Relaxed structures: Cr7Se8

In Cr7Se8, one Se atom in 16 (site 1 of 3) was replaced by S, Br or Te. All runs used one cell of 30 atoms, in which the atoms and the lattice relaxed.

Cr7Se8 (C2/m), spin-polarized, relaxed in PBEsol:
{"group": "C2/m", "cell": {"a": 11.651, "b": 7.374, "c": 8.369, "beta": 132.92}, "sites": [["Cr", "2a", 0, 0, 0], ["Cr", "4f", 0.25, 0.25, 0.5], ["Cr", "4h", 0, 0.2752, 0.5], ["Cr", "4i", 0.2305, 0.5, 0.9727], ["Se", "4i", 0.0284, 0, 0.328], ["Se", "4i", 0.0551, 0.5, 0.3353], ["Se", "8j", 0.2098, 0.2508, 0.1639]]}

S substituting for Se (site 1 of 3) in Cr7Se8 (C2/m), 1 in 16, spin-polarized, relaxed in PBEsol:
30
Lattice="0 7.3039 0 -5.6473 0 6.0799 5.9375 0 6.1031" pbc="T T T"
Cr -0.016 0 0.338
S -1.616 0 2.038
Se -1.305 3.652 1.992
Cr -0.067 1.646 2.824
Cr -0.067 5.658 2.824
Cr -2.819 1.945 3.122
Cr -2.819 5.359 3.122
Cr 2.942 1.672 3.224
Cr 2.942 5.632 3.224
Se 1.35 0 4.08
Se 1.55 3.652 4.117
Se -1.246 1.831 5.072
Se 4.557 1.817 5.13
Se -1.246 5.473 5.072
Se 4.557 5.487 5.13
Cr -2.77 3.652 5.827
Cr 3.035 0 5.867
Cr -2.661 0 6.056
Cr 3.139 3.652 6.094
Cr 0.207 3.652 6.299
Se -4.039 1.827 7.111
Se 1.737 1.803 7.098
Se -4.039 5.477 7.111
Se 1.737 5.501 7.098
Se -1.209 0 8.106
Se -1.449 3.652 8.129
Cr 0.167 1.875 9.014
Cr 0.167 5.428 9.014
Se 1.537 3.652 10.123
Se 1.659 0 10.216

Br substituting for Se (site 1 of 3) in Cr7Se8 (C2/m), 1 in 16, spin-polarized, relaxed in PBEsol:
30
Lattice="0 7.4195 0 -5.6732 0 6.0822 6.0051 0 6.1427" pbc="T T T"
Br -1.522 0 1.909
Se -1.223 3.71 2.1
Cr 0.256 2.08 3.267
Cr 0.256 5.34 3.267
Se 1.38 0 4.019
Se 1.927 3.71 4.132
Se 4.422 1.84 5.132
Se -1.422 1.869 5.08
Se -1.422 5.551 5.08
Se 4.422 5.58 5.132
Cr 2.895 0 5.907
Cr 0.161 3.71 5.926
Cr -2.888 3.71 5.999
Cr -2.701 0 6.337
Cr 3.169 3.71 6.418
Se -4.225 1.842 7.106
Se 1.62 1.878 7.11
Se 1.62 5.541 7.11
Se -4.225 5.578 7.106
Se -1.309 3.71 8.049
Se -1.049 0 8.142
Cr -2.645 1.658 9.076
Cr -2.645 5.762 9.076
Cr 3.104 2.116 9.163
Cr 3.104 5.303 9.163
Cr 0.284 1.783 9.26
Cr 0.284 5.636 9.26
Se 1.982 0 10.17
Se 1.512 3.71 10.245
Cr 0.353 0 11.97

Te substituting for Se (site 1 of 3) in Cr7Se8 (C2/m), 1 in 16, spin-polarized, relaxed in PBEsol:
30
Lattice="0 7.4075 0 -5.6763 0 6.1331 5.9703 0 6.1583" pbc="T T T"
Te -1.418 0 1.99
Se -1.228 3.704 2.093
Cr 0.161 1.975 3.223
Cr 0.161 5.433 3.223
Se 1.415 0 4.071
Se 1.783 3.704 4.125
Se -1.423 1.857 5.147
Se 4.383 1.862 5.117
Se 4.383 5.546 5.117
Se -1.423 5.55 5.147
Cr 2.927 0 5.976
Cr 0.126 3.704 5.999
Cr -2.882 3.704 6.05
Cr -2.718 0 6.39
Cr 3.12 3.704 6.415
Se -4.241 1.839 7.134
Se -4.241 5.569 7.134
Se 1.613 1.863 7.169
Se 1.613 5.544 7.169
Se -1.338 3.704 8.114
Se -1.076 0 8.195
Cr -2.681 1.661 9.112
Cr -2.681 5.747 9.112
Cr 3.113 2.099 9.209
Cr 3.113 5.308 9.209
Cr 0.278 1.759 9.327
Cr 0.278 5.648 9.327
Se 1.945 0 10.238
Se 1.517 3.704 10.284
Cr 0.273 0 11.993
